Relaxed structures: CaRh2GeP

The amount of In in CaRh2GeP was varied, by putting it in place of one Ge atom in cells of 45 and 25 atoms. In each cell the atoms and the lattice relaxed.

CaRh2GeP (I4mm), relaxed in HSE06:
{"group": "I4mm", "cell": {"a": 4.031, "c": 10.191}, "sites": [["Ca", "2a", 0, 0, 0.9988], ["Ge", "2a", 0, 0, 0.6211], ["P", "2a", 0, 0, 0.3759], ["Rh", "4b", 0, 0.5, 0.2593]]}

In substituting for Ge in CaRh2GeP (I4mm), 11.1% In, relaxed in r2SCAN:
{"group": "I4mm", "cell": {"a": 12.187, "c": 10.278}, "sites": [["Ca", "2a", 0, 0, 0.3343], ["Ca", "8c", 0.1694, 0.1694, 0.8377], ["Ca", "8d", 0, 0.3356, 0.3333], ["Ge", "8c", 0.1674, 0.1674, 0.212], ["Ge", "8d", 0, 0.3315, 0.7105], ["In", "2a", 0, 0, 0.7179], ["P", "2a", 0, 0, 0.9706], ["P", "8c", 0.1676, 0.1676, 0.4572], ["P", "8d", 0, 0.3328, 0.9581], ["Rh", "4b", 0, 0.5, 0.0748], ["Rh", "8d", 0, 0.1678, 0.0779], ["Rh", "8d", 0, 0.172, 0.5645], ["Rh", "16e", 0.1658, 0.3329, 0.0742]]}

In substituting for Ge in CaRh2GeP (I4mm), 11.1% In, relaxed in PBEsol:
{"group": "I4mm", "cell": {"a": 12.107, "c": 10.213}, "sites": [["Ca", "2a", 0, 0, 0.3339], ["Ca", "8c", 0.1692, 0.1692, 0.8376], ["Ca", "8d", 0, 0.3357, 0.3331], ["Ge", "8c", 0.1675, 0.1675, 0.2134], ["Ge", "8d", 0, 0.3313, 0.7118], ["In", "2a", 0, 0, 0.7198], ["P", "2a", 0, 0, 0.9709], ["P", "8c", 0.1678, 0.1678, 0.4567], ["P", "8d", 0, 0.3329, 0.9575], ["Rh", "4b", 0, 0.5, 0.0743], ["Rh", "8d", 0, 0.168, 0.0777], ["Rh", "8d", 0, 0.1716, 0.564], ["Rh", "16e", 0.1659, 0.333, 0.0737]]}

In substituting for Ge in CaRh2GeP (I4mm), 11.1% In, relaxed in HSE06:
{"group": "I4mm", "cell": {"a": 12.125, "c": 10.269}, "sites": [["Ca", "2a", 0, 0, 0.3343], ["Ca", "8c", 0.1692, 0.1692, 0.8383], ["Ca", "8d", 0, 0.3358, 0.3334], ["Ge", "8c", 0.1675, 0.1675, 0.2123], ["Ge", "8d", 0, 0.3312, 0.7108], ["In", "2a", 0, 0, 0.7187], ["P", "2a", 0, 0, 0.9714], ["P", "8c", 0.1677, 0.1677, 0.4571], ["P", "8d", 0, 0.3328, 0.9576], ["Rh", "4b", 0, 0.5, 0.0745], ["Rh", "8d", 0, 0.1678, 0.078], ["Rh", "8d", 0, 0.1718, 0.564], ["Rh", "16e", 0.1657, 0.333, 0.0739]]}

In substituting for Ge in CaRh2GeP (I4mm), 20% In, relaxed in r2SCAN:
{"group": "I4", "cell": {"a": 9.1, "c": 10.34}, "sites": [["Ca", "2a", 0, 0, 0.4002], ["Ca", "8c", 0.1009, 0.3055, 0.8965], ["Ge", "8c", 0.1033, 0.3021, 0.523], ["In", "2a", 0, 0, 0.014], ["P", "2a", 0, 0, 0.7623], ["P", "8c", 0.1011, 0.3016, 0.2758], ["Rh", "4b", 0, 0.5, 0.1592], ["Rh", "8c", 0.099, 0.7985, 0.6558], ["Rh", "8c", 0.1028, 0.795, 0.1682]]}

In substituting for Ge in CaRh2GeP (I4mm), 20% In, relaxed in PBEsol:
{"group": "I4", "cell": {"a": 9.037, "c": 10.277}, "sites": [["Ca", "2a", 0, 0, 0.4006], ["Ca", "8c", 0.1008, 0.3051, 0.8967], ["Ge", "8c", 0.1035, 0.3025, 0.5215], ["In", "2a", 0, 0, 0.0122], ["P", "2a", 0, 0, 0.7622], ["P", "8c", 0.1012, 0.3018, 0.2766], ["Rh", "4b", 0, 0.5, 0.1598], ["Rh", "8c", 0.0991, 0.7983, 0.6559], ["Rh", "8c", 0.1025, 0.7955, 0.1688]]}

In substituting for Ge in CaRh2GeP (I4mm), 20% In, relaxed in HSE06:
{"group": "I4", "cell": {"a": 9.056, "c": 10.325}, "sites": [["Ca", "2a", 0, 0, 0.4001], ["Ca", "8c", 0.1008, 0.3053, 0.8963], ["Ge", "8c", 0.1033, 0.3023, 0.5227], ["In", "2a", 0, 0, 0.0133], ["P", "2a", 0, 0, 0.7616], ["P", "8c", 0.1008, 0.3015, 0.2761], ["Rh", "4b", 0, 0.5, 0.1596], ["Rh", "8c", 0.0991, 0.7985, 0.656], ["Rh", "8c", 0.1029, 0.7952, 0.1684]]}
